Relaxed structures: Mg3V2O8

In Mg3V2O8, one Mg atom in 6 (site 1 of 2) was replaced by Cr, Co or W. All runs used one cell of 26 atoms, in which the atoms and the lattice relaxed.

Cr substituting for Mg (site 1 of 2) in Mg3V2O8 (Cmce), 1 in 6, spin-polarized, relaxed in r2SCAN:
{"group": "C2/m", "cell": {"a": 11.475, "b": 5.981, "c": 8.273, "beta": 90.02}, "sites": [["Cr", "2a", 0, 0, 0], ["Mg", "2d", 0, 0.5, 0.5], ["Mg", "8j", 0.1359, 0.25, 0.2485], ["O", "4i", 0.0027, 0, 0.2413], ["O", "4i", 0.0046, 0.5, 0.2554], ["O", "4i", 0.2465, 0.5, 0.7711], ["O", "4i", 0.2478, 0, 0.7274], ["O", "8j", 0.115, 0.26, 0.9981], ["O", "8j", 0.1176, 0.2283, 0.5007], ["V", "4i", 0.1198, 0.5, 0.8798], ["V", "4i", 0.1209, 0, 0.6208]]}

Cr substituting for Mg (site 1 of 2) in Mg3V2O8 (Cmce), 1 in 6, spin-polarized, relaxed in PBEsol:
{"group": "C2/m", "cell": {"a": 11.474, "b": 5.983, "c": 8.261, "beta": 90.15}, "sites": [["Cr", "2a", 0, 0, 0], ["Mg", "2d", 0, 0.5, 0.5], ["Mg", "8j", 0.1363, 0.2495, 0.2484], ["O", "4i", 0.0026, 0, 0.2396], ["O", "4i", 0.0049, 0.5, 0.2547], ["O", "4i", 0.2461, 0.5, 0.7723], ["O", "4i", 0.2477, 0, 0.7282], ["O", "8j", 0.1141, 0.2598, 0.9971], ["O", "8j", 0.1173, 0.2284, 0.5008], ["V", "4i", 0.119, 0.5, 0.8798], ["V", "4i", 0.1203, 0, 0.6215]]}

Cr substituting for Mg (site 1 of 2) in Mg3V2O8 (Cmce), 1 in 6, spin-polarized, relaxed in r2SCAN+rVV10:
{"group": "C2/m", "cell": {"a": 11.44, "b": 5.96, "c": 8.244, "beta": 90.04}, "sites": [["Cr", "2a", 0, 0, 0], ["Mg", "2d", 0, 0.5, 0.5], ["Mg", "8j", 0.136, 0.2499, 0.2486], ["O", "4i", 0.003, 0, 0.2415], ["O", "4i", 0.0049, 0.5, 0.2551], ["O", "4i", 0.2463, 0.5, 0.7694], ["O", "4i", 0.2476, 0, 0.7292], ["O", "8j", 0.1155, 0.2588, 0.9981], ["O", "8j", 0.118, 0.2293, 0.5008], ["V", "4i", 0.12, 0.5, 0.8797], ["V", "4i", 0.121, 0, 0.621]]}

Cr substituting for Mg (site 1 of 2) in Mg3V2O8 (Cmce), 1 in 6, spin-polarized, relaxed in HSE06:
{"group": "C2/m", "cell": {"a": 11.469, "b": 5.975, "c": 8.279, "beta": 90.07}, "sites": [["Cr", "2a", 0, 0, 0], ["Mg", "2d", 0, 0.5, 0.5], ["Mg", "8j", 0.1357, 0.25, 0.752], ["O", "4i", 0.0022, 0, 0.7592], ["O", "4i", 0.0042, 0.5, 0.744], ["O", "4i", 0.246, 0.5, 0.2273], ["O", "4i", 0.2475, 0, 0.2755], ["O", "8j", 0.1142, 0.261, 0.0021], ["O", "8j", 0.1172, 0.2255, 0.4983], ["V", "4i", 0.1196, 0.5, 0.1201], ["V", "4i", 0.1208, 0, 0.379]]}

Co substituting for Mg (site 1 of 2) in Mg3V2O8 (Cmce), 1 in 6, spin-polarized, relaxed in r2SCAN:
{"group": "C2/m", "cell": {"a": 11.438, "b": 6.02, "c": 8.284, "beta": 90.24}, "sites": [["Co", "2a", 0, 0, 0], ["Mg", "2d", 0, 0.5, 0.5], ["Mg", "8j", 0.135, 0.2491, 0.2489], ["O", "4i", 0.0014, 0, 0.2455], ["O", "4i", 0.0026, 0.5, 0.2542], ["O", "4i", 0.248, 0.5, 0.7736], ["O", "4i", 0.2489, 0, 0.727], ["O", "8j", 0.1167, 0.2698, 0.9986], ["O", "8j", 0.1177, 0.2288, 0.5005], ["V", "4i", 0.1203, 0.5, 0.8797], ["V", "4i", 0.1212, 0, 0.6196]]}

Co substituting for Mg (site 1 of 2) in Mg3V2O8 (Cmce), 1 in 6, spin-polarized, relaxed in PBEsol:
{"group": "C2/m", "cell": {"a": 11.435, "b": 6.003, "c": 8.279, "beta": 90.37}, "sites": [["Co", "2a", 0, 0, 0], ["Mg", "2d", 0, 0.5, 0.5], ["Mg", "8j", 0.1349, 0.2484, 0.2484], ["O", "4i", 0.001, 0, 0.2436], ["O", "4i", 0.0031, 0.5, 0.254], ["O", "4i", 0.2471, 0.5, 0.774], ["O", "4i", 0.2489, 0, 0.7276], ["O", "8j", 0.1154, 0.2669, 0.9979], ["O", "8j", 0.1176, 0.229, 0.5003], ["V", "4i", 0.1195, 0.5, 0.8799], ["V", "4i", 0.1208, 0, 0.6202]]}

Co substituting for Mg (site 1 of 2) in Mg3V2O8 (Cmce), 1 in 6, spin-polarized, relaxed in r2SCAN+rVV10:
{"group": "C2/m", "cell": {"a": 11.404, "b": 5.997, "c": 8.255, "beta": 90.24}, "sites": [["Co", "2a", 0, 0, 0], ["Mg", "2d", 0, 0.5, 0.5], ["Mg", "8j", 0.1351, 0.2491, 0.2489], ["O", "4i", 0.0018, 0, 0.2458], ["O", "4i", 0.003, 0.5, 0.254], ["O", "4i", 0.2478, 0.5, 0.772], ["O", "4i", 0.2486, 0, 0.7288], ["O", "8j", 0.1171, 0.2687, 0.9985], ["O", "8j", 0.1182, 0.2299, 0.5005], ["V", "4i", 0.1204, 0.5, 0.8795], ["V", "4i", 0.1213, 0, 0.6198]]}

Co substituting for Mg (site 1 of 2) in Mg3V2O8 (Cmce), 1 in 6, spin-polarized, relaxed in HSE06:
{"group": "C2/m", "cell": {"a": 11.426, "b": 6.04, "c": 8.294, "beta": 90.18}, "sites": [["Co", "2a", 0, 0, 0], ["Mg", "2d", 0, 0.5, 0.5], ["Mg", "8j", 0.135, 0.2493, 0.2491], ["O", "4i", 0.0009, 0, 0.2468], ["O", "4i", 0.0016, 0.5, 0.2544], ["O", "4i", 0.2481, 0.5, 0.7759], ["O", "4i", 0.2488, 0, 0.7238], ["O", "8j", 0.1171, 0.2741, 0.9982], ["O", "8j", 0.1174, 0.226, 0.5012], ["V", "4i", 0.1204, 0.5, 0.8798], ["V", "4i", 0.1211, 0, 0.6189]]}

W substituting for Mg (site 1 of 2) in Mg3V2O8 (Cmce), 1 in 6, spin-polarized, relaxed in r2SCAN:
{"group": "C2/m", "cell": {"a": 11.54, "b": 5.993, "c": 8.389, "beta": 90.15}, "sites": [["Mg", "2d", 0, 0.5, 0.5], ["Mg", "8j", 0.1388, 0.2514, 0.7488], ["O", "4i", 0.0003, 0, 0.7578], ["O", "4i", 0.0079, 0.5, 0.742], ["O", "4i", 0.2461, 0, 0.2749], ["O", "4i", 0.2475, 0.5, 0.2314], ["O", "8j", 0.1135, 0.2525, 0.9982], ["O", "8j", 0.1173, 0.2285, 0.5019], ["V", "4i", 0.118, 0.5, 0.1249], ["V", "4i", 0.122, 0, 0.384], ["W", "2a", 0, 0, 0]]}

W substituting for Mg (site 1 of 2) in Mg3V2O8 (Cmce), 1 in 6, spin-polarized, relaxed in PBEsol (doubtful):
{"group": "C2/m", "cell": {"a": 11.535, "b": 5.989, "c": 8.375, "beta": 90.2}, "sites": [["Mg", "2d", 0, 0.5, 0.5], ["Mg", "8j", 0.1387, 0.2506, 0.2515], ["O", "4i", 0.0005, 0, 0.7585], ["O", "4i", 0.0065, 0.5, 0.2554], ["O", "4i", 0.2467, 0, 0.7261], ["O", "4i", 0.247, 0.5, 0.7731], ["O", "8j", 0.1131, 0.2536, 0.9986], ["O", "8j", 0.1171, 0.2299, 0.4971], ["V", "4i", 0.1174, 0.5, 0.8756], ["V", "4i", 0.1217, 0, 0.6162], ["W", "2a", 0, 0, 0]]}

W substituting for Mg (site 1 of 2) in Mg3V2O8 (Cmce), 1 in 6, spin-polarized, relaxed in r2SCAN+rVV10:
{"group": "C2/m", "cell": {"a": 11.498, "b": 5.977, "c": 8.362, "beta": 90.11}, "sites": [["Mg", "2d", 0, 0.5, 0.5], ["Mg", "8j", 0.1388, 0.2515, 0.7485], ["O", "4i", 0.0007, 0, 0.7574], ["O", "4i", 0.008, 0.5, 0.7422], ["O", "4i", 0.2458, 0, 0.2729], ["O", "4i", 0.2475, 0.5, 0.233], ["O", "8j", 0.1141, 0.2522, 0.9981], ["O", "8j", 0.1178, 0.2295, 0.5019], ["V", "4i", 0.1184, 0.5, 0.125], ["V", "4i", 0.1221, 0, 0.3839], ["W", "2a", 0, 0, 0]]}

W substituting for Mg (site 1 of 2) in Mg3V2O8 (Cmce), 1 in 6, spin-polarized, relaxed in HSE06:
{"group": "C2/m", "cell": {"a": 11.532, "b": 5.99, "c": 8.404, "beta": 90.07}, "sites": [["Mg", "2d", 0, 0.5, 0.5], ["Mg", "8j", 0.1373, 0.2518, 0.2515], ["O", "4i", 0.001, 0, 0.7578], ["O", "4i", 0.0075, 0.5, 0.2594], ["O", "4i", 0.2466, 0, 0.7222], ["O", "4i", 0.2484, 0.5, 0.7677], ["O", "8j", 0.1122, 0.2499, 0.0011], ["O", "8j", 0.1171, 0.2253, 0.5001], ["V", "4i", 0.1204, 0.5, 0.8753], ["V", "4i", 0.1222, 0, 0.6167], ["W", "2a", 0, 0, 0]]}
